HfZr4S3Se7 (P3m1)

This crystal was built from HfSn4S3Se7 (P3m1; itself made from SnSe2 by substitution) by replacing Sn by Zr.

Method
We optimised the atoms and lattice with plane-wave r2SCAN+D3(BJ) in our DFT code, keeping the symmetry. We then ran the hybrid HSE06+D3(BJ) (VASP) on the result. For comparison we relaxed it with rVV10 (our DFT code).

Computing times, on virtual CPUs of a shared Intel Xeon server
Method | k-points | One run
r2SCAN+D3(BJ) (our DFT code) | 9×9×1 | 3.3 min on 1 CPU
rVV10 (our DFT code) | 9×9×1 | 1.9 min on 1 CPU
r2SCAN (our DFT code) | 9×9×1 | 1.7 min on 1 CPU
TASK (VASP) | 9×9×1 | not given
HSEsol (VASP) | 5×5×1 | not given
HSE06+D3(BJ) (VASP) | 5×5×1 | not given
One run is the wall time to compute the 15-atom cell from scratch, at fixed geometry with those k-points, plus any analysis of its bands, orbitals and charges, which differs between methods.

The formation energy's elemental references include the S8 molecule.

Structure
The crystal is trigonal (P3m1). Its primitive cell in fractional coordinates:
a, b, c = 3.744, 3.744, 30.407 Å; α, β, γ = 90°, 90°, 120°
S 0.3333 0.6667 0.45
S 0.6667 0.3333 0.752
S 0.6667 0.3333 0.9494
Se 0.6667 0.3333 0.1476
Se 0.3333 0.6667 0.0477
Se 0.6667 0.3333 0.3517
Se 0.3333 0.6667 0.2518
Se 0.6667 0.3333 0.5497
Se 0.3333 0.6667 0.6523
Se 0.3333 0.6667 0.8503
Zr 0 0 0.9947
Zr 0 0 0.1997
Zr 0 0 0.4047
Zr 0 0 0.7974
Hf 0 0 0.601

Hf has 6 Se at 2.67 Å.

Stability
At 0 K, r2SCAN+D3(BJ) finds no imaginary vibration at the zone centre.

Properties
Property | Method and value
Band gap (eV) | r2SCAN+D3(BJ) gives 0.64, HSE06+D3(BJ) gives 1.01, rVV10 gives 0.34
Formation energy (eV/atom) | r2SCAN+D3(BJ) gives −1.664, rVV10 gives −1.424
Volume per atom (Å³) | r2SCAN+D3(BJ) gives 24.61, rVV10 gives 25.08
Bulk modulus (GPa) | rVV10 gives 37
Harmonic-mean electron mass (m_e) | r2SCAN+D3(BJ) gives 0.583
Harmonic-mean hole mass (m_e) | r2SCAN+D3(BJ) gives 0.30

In r2SCAN+D3(BJ) the gap is indirect; the valence edge is mainly Se p; the conduction edge is mainly Zr d.